Monoclinic Sc4SeS5 from first principles

Sc4SeS5 was modelled from Sc2Se3 (P21/m) by replacing 83.3% of the Se by S in an ordered pattern.

Method
Structure relaxed by r2SCAN in our DFT code. Also run on that structure: the hybrid HSE06 (VASP). Relaxed separately: PBEsol (our DFT code).

Computing times, on virtual CPUs of a shared AMD EPYC server
Method | k-points | One run
r2SCAN (our DFT code) | 4×7×3 | 61 s on 1 CPU
PBEsol (our DFT code) | 4×7×3 | 39 s on 1 CPU
HSE06 (VASP) | 2×4×2 | not given
One run is the wall time to compute the 10-atom cell from scratch, at fixed geometry with those k-points, plus any analysis of its bands, orbitals and charges, which differs between methods.

The formation energy's elemental references include the S8 molecule.

Structure
data_Sc4SeS5
_symmetry_space_group_name_H-M 'Pm'
_symmetry_Int_Tables_number 6
_cell_length_a 6.504
_cell_length_b 3.757
_cell_length_c 9.459
_cell_angle_alpha 90
_cell_angle_beta 102.98
_cell_angle_gamma 90
loop_
_atom_site_label
_atom_site_fract_x
_atom_site_fract_y
_atom_site_fract_z
Sc1 0.1499 0.5 0.1415
Sc2 0.8657 0 0.8526
Sc3 0.2661 0.5 0.5289
Sc4 0.7235 0 0.4809
S1 0.5091 0.5 0.3432
S2 0.4852 0 0.6653
S3 0.7771 0.5 0.9973
S4 0.2378 0 0.9966
S5 0.9466 0.5 0.6524
Se1 0.0389 0 0.3413

Stability
At 0 K, r2SCAN finds no imaginary vibration at the zone centre.

Properties
Property | r2SCAN | HSE06 | PBEsol
Band gap (eV) | 1.68 | 2.31 | 1.12
Formation energy (eV/atom) | −2.147 | n/a | −1.900
Volume per atom (Å³) | 22.52 | n/a | 21.67
Mean static permittivity | 16.1 | n/a | n/a
Bulk modulus (GPa) | n/a | n/a | 45

In r2SCAN the gap is indirect; the valence edge is mainly S p and Se p; the conduction edge is mainly Sc d.